Crystal record: EuFe3 (R-3m)

EuFe3 was modelled from YFe3 (R-3m) by replacing Y by Eu.

How was it computed?
The geometry is from PBEsol (420 eV cutoff) under symmetry constraints. Values from the machine-learned potential SevenNet-0 follow a separate relaxation.

Computing times, on virtual CPUs of a shared Intel Xeon (Granite Rapids) server
Method | k-points | One run
PBEsol | 7×7×7 | 1.8 min on 12 CPUs
SevenNet-0 | n/a | under 1 s on 1 CPU
One run is the wall time to compute the 12-atom cell from scratch, at fixed geometry with those k-points, plus any analysis of its bands, orbitals and charges, which differs between methods.

The density of states is a broadened average over interpolated bands, and can be 20% or more from the value at the Fermi level itself. The orbitals' densities at the program's own Fermi level add up to more than the PBEsol density of states. Two such values in three are over 10% too low, and some by half. PBEsol: Without U the 4f levels lie too near the Fermi level. The spins were started parallel, and another order may lie lower.

Where are the atoms?
The crystal is trigonal (R-3m). Its primitive cell in POSCAR format:
EuFe3
1.0
5.0308 0 0
-2.5154 -4.3568 0
0 2.9046 -7.9794
Fe Eu
9 3
Direct
0.579 0.6619 0.2409
0.579 0.1579 0.2409
0.0829 0.6619 0.2409
0.421 0.3381 0.7591
0.421 0.8421 0.7591
0.9171 0.3381 0.7591
0.3328 0.6656 0.9984
0.6672 0.3344 0.0016
0.5 0 0.5
0.1426 0.2853 0.4279
0.8574 0.7147 0.5721
0 0 0

What is known of its stability?
At 0 K, SevenNet-0 finds no imaginary vibration in a supercell of 48 atoms. In PBEsol it is unstable against its elements.

What does the calculation predict?
Property | PBEsol | SevenNet-0
Formation energy (eV/atom) | 0.233 | 0.173
Spin moment per atom (μB) | 2.97 | n/a
Volume per atom (Å³) | 14.57 | 16.42
Bulk modulus (GPa) | n/a | 65
Density of states within 0.4 eV of E_F (states/eV per atom) | 2.39 | n/a

It has no band gap in PBEsol, and the states at the Fermi level are mainly Fe d and Eu f. r2SCAN in a DFT program has no result, as it didn't converge within the allowed steps.